Relaxed structures from a DFT study of Au on Zr's site in ZrO2 (Pca21)

They can include metastable forms and reference structures, such as a clean host or a free molecule. Learned potentials proposed many of the starting structures, and made any amorphous part.

A periodic cell (AuO64Zr31, charge -1), relaxed in r2SCAN:
96
Lattice="10.5722 0 0 5.2861 -10.1442 0 5.2861 0 -10.1948" pbc="T T T"
Zr 18.654 -6.276 -10.182
Au 10.835 -8.781 -10.005
O 14.633 -9.964 -8.963
O 19.926 -9.854 -9.043
O 11.992 -0.181 -8.967
O 6.671 -0.051 -9.005
O 11.954 -5.315 -8.883
O 17.258 -5.267 -8.906
O 14.606 -4.866 -8.918
O 9.318 -4.842 -8.914
O 16.547 -7.947 -8.373
O 13.867 -7.248 -8.352
O 5.993 -2.853 -8.382
O 11.278 -2.893 -8.4
O 8.6 -2.147 -8.365
O 13.913 -2.128 -8.361
O 8.64 -7.219 -8.314
Zr 18.33 -8.947 -7.703
Zr 7.76 -3.879 -7.661
Zr 10.411 -1.181 -7.698
Zr 5.123 -1.134 -7.726
Zr 13.082 -8.947 -7.585
Zr 15.683 -6.24 -7.648
Zr 13.04 -3.876 -7.647
O 11.229 -8.045 -7.514
Zr 10.374 -6.232 -7.537
O 9.176 -9.932 -6.454
O 14.484 -9.963 -6.412
O 6.487 -5.253 -6.368
O 9.132 -4.881 -6.357
O 14.43 -4.867 -6.368
O 6.58 -0.288 -6.421
O 11.814 -0.187 -6.439
O 11.808 -5.254 -6.321
O 4.596 -2.168 -5.868
O 9.885 -2.199 -5.867
O 7.249 -7.961 -5.842
O 15.184 -7.236 -5.829
O 7.241 -2.922 -5.803
O 12.507 -2.874 -5.838
O 9.863 -7.145 -5.588
O 12.705 -8.085 -5.525
Zr 16.034 -8.974 -5.151
Zr 10.794 -8.913 -5.22
Zr 13.402 -1.161 -5.165
Zr 8.053 -6.259 -5.053
Zr 5.443 -3.863 -5.107
Zr 10.734 -3.871 -5.058
Zr 8.112 -1.197 -5.129
Zr 13.409 -6.245 -5.047
O 14.645 -9.953 -3.891
O 9.345 -9.93 -3.902
O 6.69 -0.215 -3.871
O 11.987 -0.177 -3.925
O 12.011 -5.257 -3.796
O 6.697 -5.25 -3.799
O 9.347 -4.886 -3.807
O 14.663 -4.897 -3.812
O 5.988 -7.975 -3.308
O 5.995 -2.875 -3.281
O 11.287 -2.894 -3.25
O 3.355 -2.197 -3.332
O 8.659 -2.231 -3.336
O 11.233 -7.986 -3.243
O 8.566 -7.235 -3.167
O 13.937 -7.23 -3.196
Zr 7.736 -9.03 -2.591
Zr 13.04 -8.976 -2.617
Zr 10.388 -6.283 -2.561
Zr 7.771 -3.876 -2.562
Zr 5.12 -1.149 -2.624
Zr 5.151 -6.294 -2.537
Zr 13.063 -3.883 -2.537
Zr 10.409 -1.145 -2.541
O 14.279 -10.128 -1.448
O 1.43 -0.432 -1.445
O 9.193 -9.921 -1.317
O 6.51 -5.264 -1.253
O 11.778 -5.297 -1.267
O 3.869 -4.944 -1.27
O 9.143 -4.872 -1.265
O 6.456 -0.198 -1.31
O 4.558 -2.214 -0.777
O 7.17 -7.975 -0.705
O 12.509 -7.978 -0.715
O 4.585 -7.262 -0.665
O 9.824 -7.247 -0.688
O 1.979 -2.975 -0.671
O 7.21 -2.895 -0.734
O 9.878 -2.205 -0.721
Zr 2.823 -1.176 -0.078
Zr 8.074 -1.177 -0.067
Zr 10.73 -8.964 -0.046
Zr 8.083 -6.227 -0.006
Zr 5.423 -3.908 -0.013
Zr 10.742 -3.897 -0.019

A periodic cell (AuO64Zr31, charge +1), relaxed in r2SCAN:
96
Lattice="10.5722 0 0 5.2861 -10.1442 0 5.2861 0 -10.1948" pbc="T T T"
Zr 16.009 -8.941 -10.193
Zr 18.663 -6.3 -10.158
Zr 13.409 -6.171 -10.172
Au 10.987 -8.885 -9.97
O 20.049 -9.918 -9.033
O 14.687 -9.954 -8.914
O 11.99 -5.25 -8.891
O 17.292 -5.246 -8.914
O 9.347 -4.833 -8.894
O 14.638 -4.846 -8.911
O 6.763 -0.114 -8.932
O 12.056 -0.139 -8.908
O 16.579 -7.915 -8.38
O 13.929 -7.227 -8.362
O 11.302 -2.852 -8.412
O 6.021 -2.844 -8.405
O 8.633 -2.148 -8.374
O 8.646 -7.216 -8.334
O 13.933 -2.126 -8.341
O 11.242 -7.948 -8.192
Zr 13.152 -8.916 -7.586
Zr 18.352 -8.912 -7.642
Zr 10.382 -6.155 -7.595
Zr 15.709 -6.228 -7.637
Zr 7.761 -3.872 -7.643
Zr 13.051 -3.847 -7.627
Zr 5.135 -1.188 -7.647
Zr 10.454 -1.171 -7.647
O 14.461 -9.951 -6.371
O 9.158 -9.944 -6.414
O 6.5 -5.243 -6.36
O 14.43 -4.867 -6.355
O 6.536 -0.179 -6.398
O 11.801 -0.167 -6.357
O 11.786 -5.214 -6.342
O 9.131 -4.866 -6.348
O 9.864 -2.188 -5.862
O 7.224 -7.945 -5.823
O 12.513 -7.932 -5.822
O 15.143 -7.269 -5.842
O 9.859 -7.236 -5.79
O 7.203 -2.872 -5.838
O 12.495 -2.851 -5.831
O 4.579 -2.171 -5.827
Zr 10.736 -8.952 -5.125
Zr 16.023 -8.955 -5.092
Zr 8.084 -6.252 -5.08
Zr 13.39 -6.231 -5.076
Zr 5.441 -3.874 -5.085
Zr 10.725 -3.85 -5.055
Zr 8.092 -1.184 -5.119
Zr 13.379 -1.166 -5.109
O 14.634 -9.957 -3.861
O 9.34 -9.937 -3.843
O 6.703 -5.259 -3.811
O 12.01 -5.255 -3.809
O 9.359 -4.907 -3.814
O 14.653 -4.895 -3.799
O 6.697 -0.199 -3.837
O 11.998 -0.213 -3.788
O 8.652 -2.236 -3.353
O 6.013 -7.952 -3.291
O 11.256 -7.953 -3.297
O 13.943 -7.272 -3.271
O 6 -2.882 -3.273
O 11.284 -2.891 -3.254
O 3.355 -2.204 -3.301
O 8.608 -7.252 -3.236
Zr 7.757 -8.969 -2.566
Zr 13.034 -8.97 -2.565
Zr 10.419 -6.26 -2.554
Zr 7.772 -3.891 -2.564
Zr 5.11 -1.18 -2.578
Zr 5.149 -6.29 -2.545
Zr 13.061 -3.899 -2.549
Zr 10.345 -1.171 -2.539
O 8.93 -0.009 -1.418
O 9.077 -10 -1.284
O 6.532 -5.283 -1.262
O 11.794 -5.261 -1.263
O 9.165 -4.867 -1.271
O 6.39 -0.176 -1.258
O 1.06 -0.041 -1.271
O 3.874 -4.99 -1.244
O 1.925 -2.851 -0.763
O 4.559 -2.242 -0.755
O 12.501 -7.95 -0.734
O 4.665 -7.36 -0.655
O 9.82 -7.266 -0.734
O 7.21 -2.894 -0.75
O 9.848 -2.22 -0.736
O 7.276 -7.972 -0.623
Zr 5.459 -3.912 -0.014
Zr 10.743 -3.879 -0.026
Zr 2.853 -1.229 -0.003
Zr 8.061 -1.193 -0.028

A periodic cell (AuO64Zr31, charge -3), relaxed in r2SCAN:
96
Lattice="10.5722 0 0 5.2861 -10.1442 0 5.2861 0 -10.1948" pbc="T T T"
Zr 16.022 -3.902 -10.182
Au 11.23 -8.172 -9.699
O 11.928 -0.224 -8.954
O 14.606 -9.967 -8.946
O 19.814 -10.01 -8.899
O 11.978 -5.271 -8.874
O 17.263 -5.292 -8.911
O 9.34 -4.898 -8.927
O 14.626 -4.912 -8.914
O 6.769 -0.364 -8.785
O 16.54 -7.996 -8.351
O 11.287 -2.904 -8.351
O 8.671 -2.252 -8.377
O 13.934 -2.249 -8.367
O 13.862 -7.281 -8.344
O 8.614 -7.235 -8.33
O 5.971 -2.933 -8.332
Zr 18.369 -9.012 -7.723
Zr 15.692 -6.279 -7.662
Zr 7.744 -3.902 -7.665
Zr 10.387 -1.204 -7.694
Zr 5.117 -1.131 -7.708
Zr 13.023 -9.022 -7.607
O 11.105 -8.17 -7.635
Zr 10.36 -6.245 -7.563
Zr 13.057 -3.902 -7.638
O 9.169 -9.952 -6.367
O 14.452 -9.999 -6.402
O 6.486 -5.289 -6.36
O 9.139 -4.896 -6.367
O 14.44 -4.894 -6.369
O 11.823 -0.229 -6.432
O 11.791 -5.283 -6.327
O 6.525 -0.275 -6.293
O 7.262 -7.989 -5.854
O 15.162 -7.271 -5.857
O 7.246 -2.924 -5.804
O 12.519 -2.911 -5.793
O 4.581 -2.206 -5.829
O 9.883 -2.203 -5.828
O 9.882 -7.17 -5.659
O 12.623 -8.047 -5.636
Zr 16.04 -8.986 -5.175
Zr 10.768 -8.942 -5.141
Zr 8.067 -6.29 -5.066
Zr 13.397 -6.262 -5.08
Zr 5.455 -3.89 -5.102
Zr 10.731 -3.881 -5.058
Zr 8.1 -1.203 -5.082
Zr 13.404 -1.195 -5.13
O 9.368 -9.966 -3.853
O 14.664 -9.949 -3.868
O 11.978 -0.2 -3.907
O 12.007 -5.258 -3.798
O 6.739 -5.227 -3.801
O 9.36 -4.884 -3.802
O 14.661 -4.897 -3.819
O 6.729 -0.187 -3.791
O 6.003 -7.933 -3.432
O 8.654 -7.274 -3.287
O 13.918 -7.248 -3.294
O 5.986 -2.857 -3.281
O 3.343 -2.181 -3.274
O 8.649 -2.218 -3.302
O 11.261 -7.973 -3.233
O 11.268 -2.88 -3.242
Zr 7.729 -9.008 -2.62
Zr 5.13 -1.154 -2.555
Zr 13.08 -8.955 -2.539
Zr 5.136 -6.31 -2.533
Zr 10.392 -6.281 -2.549
Zr 7.76 -3.866 -2.533
Zr 13.047 -3.873 -2.535
Zr 10.421 -1.12 -2.49
O 14.304 -10.118 -1.398
O 1.37 -0.303 -1.375
O 9.161 -9.889 -1.293
O 11.789 -5.278 -1.269
O 9.128 -4.875 -1.266
O 3.855 -4.811 -1.268
O 6.459 -0.175 -1.272
O 6.459 -5.199 -1.247
O 7.252 -7.738 -1.089
O 4.428 -7.231 -0.896
O 12.478 -7.976 -0.697
O 9.87 -7.22 -0.671
O 1.943 -2.927 -0.673
O 7.203 -2.861 -0.72
O 4.563 -2.15 -0.724
O 9.88 -2.219 -0.705
Zr 10.709 -8.965 -0.025
Zr 13.411 -6.275 -0.033
Zr 8.063 -6.244 -0.001
Zr 5.419 -3.855 0
Zr 2.753 -1.135 -0.035
Zr 8.113 -1.148 -0.002

A periodic cell (AuO64Zr31, charge -2, atomic moments summing to 1 μB), relaxed in r2SCAN:
96
Lattice="10.5722 0 0 5.2861 -10.1442 0 5.2861 0 -10.1948" pbc="T T T"
Au 10.829 -8.746 -10.013
O 14.626 -9.965 -8.961
O 19.852 -9.944 -8.968
O 11.957 -0.209 -8.964
O 11.949 -5.33 -8.891
O 17.253 -5.277 -8.91
O 9.315 -4.857 -8.923
O 14.611 -4.885 -8.916
O 6.699 -0.152 -8.934
O 16.543 -7.969 -8.364
O 13.857 -7.272 -8.36
O 5.984 -2.88 -8.363
O 11.271 -2.913 -8.379
O 8.617 -2.177 -8.359
O 13.914 -2.191 -8.36
O 8.63 -7.233 -8.322
Zr 18.337 -8.979 -7.712
Zr 15.68 -6.257 -7.658
Zr 7.754 -3.892 -7.665
Zr 13.039 -3.902 -7.652
Zr 10.4 -1.192 -7.7
Zr 5.115 -1.14 -7.715
Zr 13.055 -8.985 -7.603
Zr 10.366 -6.258 -7.554
O 11.204 -8.081 -7.51
O 14.473 -9.974 -6.413
O 9.171 -9.941 -6.419
O 6.485 -5.266 -6.373
O 9.136 -4.888 -6.368
O 14.431 -4.88 -6.372
O 6.563 -0.296 -6.379
O 11.816 -0.201 -6.437
O 11.804 -5.275 -6.327
O 9.884 -2.198 -5.851
O 7.254 -7.971 -5.84
O 15.179 -7.242 -5.833
O 7.245 -2.928 -5.799
O 12.512 -2.889 -5.825
O 4.59 -2.18 -5.847
O 9.866 -7.145 -5.6
O 12.699 -8.087 -5.536
Zr 16.039 -8.975 -5.158
Zr 10.792 -8.918 -5.208
Zr 8.055 -6.264 -5.061
Zr 13.405 -6.254 -5.054
Zr 5.446 -3.873 -5.11
Zr 10.734 -3.879 -5.071
Zr 8.107 -1.2 -5.118
Zr 13.398 -1.17 -5.147
O 9.353 -9.934 -3.888
O 14.648 -9.945 -3.884
O 11.981 -0.175 -3.919
O 12.005 -5.253 -3.802
O 6.707 -5.237 -3.806
O 9.348 -4.873 -3.811
O 14.654 -4.89 -3.822
O 6.697 -0.209 -3.85
O 5.992 -7.952 -3.338
O 5.987 -2.87 -3.279
O 11.275 -2.883 -3.257
O 3.348 -2.184 -3.31
O 8.648 -2.214 -3.319
O 11.242 -7.979 -3.24
O 8.593 -7.232 -3.204
O 13.927 -7.227 -3.208
Zr 7.737 -9.003 -2.587
Zr 13.046 -8.973 -2.602
Zr 10.393 -6.275 -2.564
Zr 7.768 -3.871 -2.557
Zr 5.121 -1.145 -2.604
Zr 5.138 -6.283 -2.532
Zr 13.049 -3.872 -2.541
Zr 10.412 -1.135 -2.531
O 14.288 -10.119 -1.429
O 1.422 -0.41 -1.436
O 9.193 -9.913 -1.312
O 11.787 -5.283 -1.274
O 6.504 -5.237 -1.264
O 3.861 -4.862 -1.283
O 9.142 -4.873 -1.271
O 6.464 -0.19 -1.302
O 7.269 -7.917 -0.813
O 4.566 -2.188 -0.753
O 12.523 -7.984 -0.705
O 4.562 -7.16 -0.717
O 9.877 -7.223 -0.686
O 1.964 -2.956 -0.669
O 7.207 -2.89 -0.725
O 9.877 -2.209 -0.718
Zr 2.805 -1.158 -0.059
Zr 10.726 -8.961 -0.042
Zr 13.385 -6.261 -0.011
Zr 8.073 -6.246 -0.022
Zr 5.418 -3.898 -0.014
Zr 10.737 -3.9 -0.008
Zr 8.082 -1.173 -0.044

A periodic cell (AuO64Zr31, atomic moments summing to 0.9 μB), relaxed in r2SCAN:
96
Lattice="10.5722 0 0 5.2861 -10.1442 0 5.2861 0 -10.1948" pbc="T T T"
Zr 18.645 -6.285 -10.171
Zr 13.384 -6.221 -10.191
Au 10.848 -8.825 -9.975
O 19.944 -9.88 -9.007
O 6.682 -0.098 -8.975
O 14.643 -9.963 -8.939
O 11.963 -5.285 -8.898
O 17.261 -5.263 -8.905
O 14.611 -4.864 -8.915
O 9.32 -4.832 -8.91
O 12.008 -0.173 -8.943
O 16.559 -7.941 -8.376
O 13.908 -7.25 -8.367
O 5.986 -2.863 -8.374
O 11.277 -2.885 -8.399
O 8.595 -2.14 -8.354
O 8.634 -7.215 -8.323
O 13.911 -2.129 -8.349
O 11.268 -7.973 -7.929
Zr 18.33 -8.936 -7.673
Zr 7.749 -3.87 -7.651
Zr 5.12 -1.163 -7.681
Zr 10.419 -1.185 -7.673
Zr 13.122 -8.956 -7.612
Zr 10.363 -6.166 -7.585
Zr 15.691 -6.241 -7.643
Zr 13.041 -3.868 -7.644
O 14.466 -9.962 -6.382
O 9.163 -9.94 -6.419
O 6.491 -5.255 -6.362
O 14.424 -4.873 -6.364
O 6.545 -0.225 -6.402
O 11.802 -0.182 -6.407
O 11.79 -5.233 -6.34
O 9.128 -4.871 -6.35
O 9.877 -2.194 -5.852
O 7.229 -7.958 -5.829
O 15.154 -7.258 -5.829
O 7.222 -2.901 -5.81
O 12.502 -2.871 -5.831
O 4.589 -2.175 -5.839
O 12.566 -7.989 -5.745
O 9.867 -7.215 -5.725
Zr 10.751 -8.957 -5.145
Zr 16.026 -8.972 -5.122
Zr 8.076 -6.267 -5.071
Zr 13.391 -6.241 -5.073
Zr 5.441 -3.88 -5.096
Zr 10.731 -3.865 -5.054
Zr 8.104 -1.199 -5.114
Zr 13.387 -1.174 -5.138
O 9.343 -9.952 -3.859
O 14.641 -9.961 -3.864
O 11.99 -0.188 -3.882
O 6.702 -5.268 -3.807
O 12.01 -5.26 -3.805
O 9.356 -4.907 -3.81
O 14.656 -4.901 -3.805
O 6.702 -0.206 -3.848
O 5.994 -7.981 -3.28
O 11.256 -7.977 -3.278
O 13.934 -7.266 -3.252
O 5.997 -2.889 -3.273
O 3.35 -2.202 -3.302
O 8.657 -2.233 -3.325
O 8.594 -7.264 -3.21
O 11.288 -2.896 -3.243
Zr 7.74 -9.024 -2.565
Zr 13.052 -8.984 -2.576
Zr 10.401 -6.284 -2.557
Zr 7.774 -3.892 -2.562
Zr 5.121 -1.178 -2.591
Zr 5.146 -6.297 -2.545
Zr 13.063 -3.899 -2.536
Zr 10.403 -1.156 -2.533
O 14.304 -10.109 -1.399
O 1.362 -0.358 -1.374
O 9.178 -9.947 -1.292
O 6.516 -5.279 -1.264
O 11.781 -5.295 -1.267
O 3.869 -4.97 -1.261
O 9.15 -4.881 -1.268
O 6.46 -0.202 -1.287
O 4.56 -2.224 -0.764
O 7.183 -7.988 -0.664
O 12.501 -7.971 -0.726
O 9.819 -7.267 -0.713
O 1.971 -2.958 -0.682
O 7.213 -2.901 -0.734
O 9.871 -2.213 -0.717
O 4.595 -7.291 -0.649
Zr 2.82 -1.194 -0.058
Zr 10.73 -8.969 -0.026
Zr 5.44 -3.912 -0.021
Zr 10.739 -3.899 -0.019
Zr 8.078 -1.187 -0.047

A periodic cell (AuO64Zr31, charge -3), relaxed in r2SCAN:
96
Lattice="10.5722 0 0 5.2861 -10.1442 0 5.2861 0 -10.1948" pbc="T T T"
Zr 16.027 -3.901 -10.19
Au 10.722 -7.99 -9.709
O 14.616 -9.967 -8.936
O 19.784 -9.995 -8.88
O 17.264 -5.277 -8.928
O 11.994 -5.25 -8.894
O 9.335 -4.876 -8.936
O 14.638 -4.901 -8.92
O 11.925 -0.224 -8.944
O 6.758 -0.266 -8.825
O 13.858 -7.285 -8.379
O 11.286 -2.897 -8.363
O 8.662 -2.219 -8.354
O 13.946 -2.235 -8.378
O 16.513 -8.002 -8.33
O 5.984 -2.896 -8.347
O 8.51 -7.157 -8.198
Zr 18.342 -8.991 -7.694
O 11.215 -8.086 -7.724
Zr 15.69 -6.268 -7.671
Zr 7.748 -3.887 -7.67
Zr 13.068 -3.885 -7.653
Zr 10.403 -1.195 -7.685
Zr 5.125 -1.098 -7.716
Zr 13.06 -9.019 -7.621
Zr 10.365 -6.217 -7.567
O 14.463 -9.977 -6.385
O 9.185 -9.918 -6.358
O 6.494 -5.264 -6.382
O 9.152 -4.858 -6.363
O 14.447 -4.875 -6.388
O 11.828 -0.205 -6.418
O 11.795 -5.252 -6.341
O 6.534 -0.251 -6.306
O 15.172 -7.248 -5.856
O 7.26 -7.982 -5.813
O 7.255 -2.897 -5.812
O 12.53 -2.883 -5.802
O 4.592 -2.179 -5.845
O 9.897 -2.175 -5.815
O 12.621 -8.031 -5.653
O 9.909 -7.164 -5.666
Zr 16.051 -8.966 -5.148
Zr 10.79 -8.934 -5.118
Zr 8.092 -6.277 -5.086
Zr 13.389 -6.242 -5.114
Zr 5.465 -3.857 -5.129
Zr 10.746 -3.855 -5.056
Zr 8.11 -1.181 -5.071
Zr 13.415 -1.171 -5.118
O 11.993 -0.178 -3.897
O 9.392 -9.958 -3.837
O 14.68 -9.926 -3.846
O 6.744 -5.216 -3.832
O 12.016 -5.241 -3.807
O 9.368 -4.867 -3.81
O 14.657 -4.856 -3.847
O 6.759 -0.162 -3.782
O 6.03 -7.91 -3.395
O 13.917 -7.223 -3.356
O 8.672 -7.255 -3.292
O 6.002 -2.851 -3.293
O 3.359 -2.172 -3.277
O 8.664 -2.213 -3.304
O 11.289 -7.963 -3.206
O 11.287 -2.874 -3.231
Zr 7.749 -8.977 -2.569
Zr 5.133 -6.255 -2.62
Zr 10.407 -6.263 -2.553
Zr 7.778 -3.864 -2.552
Zr 13.129 -8.918 -2.513
Zr 13.062 -3.861 -2.533
Zr 5.153 -1.148 -2.547
Zr 10.436 -1.111 -2.487
O 14.317 -10.128 -1.382
O 1.391 -0.333 -1.379
O 9.197 -9.909 -1.286
O 11.821 -5.28 -1.271
O 6.471 -5.245 -1.276
O 3.881 -4.854 -1.277
O 9.139 -4.875 -1.277
O 6.479 -0.164 -1.264
O 14.93 -7.344 -1.093
O 7.396 -7.853 -0.952
O 9.932 -7.196 -0.674
O 1.966 -2.936 -0.662
O 7.212 -2.876 -0.732
O 4.572 -2.169 -0.729
O 9.886 -2.217 -0.703
O 12.507 -7.981 -0.634
Zr 10.71 -8.958 -0.015
Zr 8.066 -6.264 -0.022
Zr 13.407 -6.261 -0.014
Zr 5.439 -3.869 -0.017
Zr 2.758 -1.123 -0.028
Zr 8.104 -1.147 -0.001

A periodic cell (AuO128Zr63, charge -1), relaxed in r2SCAN:
192
Lattice="0 10.1442 10.1948 0 10.1442 -10.1948 -10.5722 10.1442 0" pbc="T T T"
O -1.218 10.44 -9.035
O -3.878 15.018 -8.925
O -6.512 15.418 -8.926
O -7.252 18.133 -8.356
O -1.929 13.06 -8.312
Zr -0.158 9.014 -7.72
Zr -2.814 11.338 -7.689
Zr -5.461 14.04 -7.659
Zr -8.094 16.411 -7.656
O -1.399 10.348 -6.442
O -4.079 15.03 -6.376
O -6.722 15.391 -6.377
O -9.28 19.997 -6.408
O -0.696 7.967 -5.861
O -3.335 12.322 -5.82
O -5.99 13.026 -5.821
O -8.614 17.361 -5.791
O -3.356 17.403 -5.845
O -5.993 18.091 -5.842
O -0.707 13.142 -5.59
O -8.439 22.344 -5.519
Zr -10.351 21.518 -5.212
Zr -2.453 8.983 -5.146
Zr -5.12 11.323 -5.123
Zr -7.775 14.02 -5.099
Zr -2.516 14.038 -5.072
Zr -10.415 16.411 -5.114
Zr -5.131 16.401 -5.109
Zr -7.766 19.093 -5.118
O -3.86 9.948 -3.852
O -1.215 10.365 -3.893
O -9.17 20.082 -3.855
O -1.204 5.249 -3.825
O -6.509 10.318 -3.844
O -9.153 15.012 -3.82
O -3.884 15.038 -3.814
O -6.512 15.396 -3.827
O -1.228 15.411 -3.813
O -3.857 20.09 -3.84
O -6.507 20.475 -3.837
O -9.137 25.175 -3.801
O -1.928 7.96 -3.316
O -4.593 12.321 -3.284
O -7.234 13.012 -3.257
O -9.871 17.399 -3.278
O -4.586 17.411 -3.287
O -7.234 18.095 -3.272
O -1.919 18.058 -3.342
O -1.999 13.07 -3.192
O -9.9 22.449 -3.233
O -7.216 23.215 -3.194
Zr -0.145 3.847 -2.567
Zr -2.78 6.251 -2.564
Zr -5.43 8.961 -2.585
Zr -0.163 8.986 -2.61
Zr -8.117 11.255 -2.576
Zr -2.801 11.321 -2.579
Zr -5.471 14.018 -2.559
Zr -0.173 14.019 -2.565
Zr -8.104 16.396 -2.564
Zr -2.803 16.405 -2.567
Zr -5.46 19.11 -2.568
Zr -8.11 21.477 -2.606
O -1.565 20.3 -1.427
O -1.419 5.202 -1.28
O -4.041 9.938 -1.297
O -1.412 10.326 -1.316
O -6.637 10.367 -1.296
O -9.35 15.011 -1.27
O -4.083 15.015 -1.272
O -6.716 15.406 -1.281
O -1.434 15.403 -1.271
O -9.355 20.087 -1.305
O -4.133 20.114 -1.286
O -6.74 20.48 -1.293
O -9.359 25.148 -1.275
O -0.715 7.928 -0.76
O -5.987 7.957 -0.756
O -3.362 17.406 -0.753
O -0.709 2.862 -0.703
O -3.342 7.25 -0.739
O -8.677 12.305 -0.708
O -3.361 12.324 -0.726
O -6.031 13.027 -0.708
O -0.71 13.03 -0.709
O -8.641 17.382 -0.72
O -6.001 18.094 -0.734
O -0.692 18.079 -0.724
O -8.627 22.464 -0.724
O -3.345 22.462 -0.72
O -5.976 23.191 -0.705
O -8.584 27.47 -0.666
Zr -7.743 8.973 -0.061
Zr -2.493 19.114 -0.053
Zr -2.476 3.867 0.014
Zr -5.121 6.248 -0.024
Zr -2.47 8.957 -0.037
Zr -5.118 11.315 -0.026
Zr -2.487 14.033 -0.018
Zr -7.77 14.052 -0.008
Zr -10.43 16.376 -0.011
Zr -5.125 16.396 -0.02
Zr -7.772 19.094 -0.031
Zr -10.4 21.471 -0.038
Zr -5.143 21.474 -0.02
Zr -7.772 24.177 -0.023
Zr -10.398 26.54 -0.013
Au -10.303 11.503 0.181
O -3.861 9.957 1.249
O -9.186 10.093 1.197
O -1.218 10.329 1.235
O -9.15 20.09 1.241
O -1.246 5.28 1.271
O -6.507 10.325 1.257
O -9.188 14.952 1.302
O -3.86 15.038 1.271
O -6.524 15.394 1.261
O -1.22 15.422 1.279
O -3.862 20.102 1.253
O -6.509 20.464 1.257
O -9.148 25.169 1.283
O -4.585 7.261 1.797
O -1.942 7.959 1.803
O -4.599 12.332 1.824
O -7.273 13.035 1.844
O -1.945 13.035 1.82
O -9.865 17.379 1.809
O -4.57 17.406 1.804
O -7.225 18.083 1.822
O -1.93 18.164 1.82
O -9.87 22.468 1.811
O -4.58 22.48 1.823
O -7.221 23.171 1.81
O -9.86 27.583 1.822
Zr -2.809 6.252 2.527
Zr -5.446 8.961 2.522
Zr -0.163 8.951 2.507
Zr -2.806 11.326 2.52
Zr -5.445 14.039 2.542
Zr -0.161 14.033 2.532
Zr -8.104 16.38 2.543
Zr -2.791 16.423 2.53
Zr -5.445 19.102 2.52
Zr -8.093 21.466 2.513
Zr -8.055 11.34 2.62
Zr -0.191 3.894 2.652
O -9.912 12.229 2.67
O -1.432 5.266 3.83
O -4.055 9.955 3.801
O -6.666 10.327 3.818
O -1.414 10.324 3.776
O -4.057 15.039 3.809
O -6.695 15.413 3.817
O -1.428 15.41 3.819
O -9.346 20.091 3.771
O -4.055 20.104 3.796
O -6.703 20.476 3.8
O -9.367 25.171 3.822
O -9.331 15.015 3.872
O -0.695 7.947 4.336
O -8.629 22.475 4.34
O -3.334 12.326 4.361
O -5.956 13.045 4.369
O -0.702 13.031 4.358
O -8.633 17.4 4.359
O -3.342 17.417 4.352
O -5.974 18.103 4.356
Zr -10.408 21.455 5.044
Zr -2.467 8.952 5.069
Zr -5.107 11.323 5.08
Zr -7.733 14.042 5.138
Zr -2.471 14.03 5.081
Zr -10.41 16.412 5.123
Zr -5.108 16.405 5.082
Zr -7.757 19.098 5.06
O -1.21 10.335 6.311
O -9.153 20.114 6.283
O -3.839 15.033 6.364
O -6.481 15.4 6.366
O -4.587 12.331 6.906
O -1.926 13.02 6.908
O -9.855 17.404 6.931
O -4.56 17.397 6.915
O -7.204 18.087 6.892
O -9.854 22.454 6.893
Zr -2.799 11.312 7.624
Zr -5.426 14.03 7.645
Zr -0.158 8.993 7.658
Zr -8.086 16.409 7.656
O -9.134 19.86 8.759
O -4.05 15.027 8.918
O -6.692 15.401 8.914
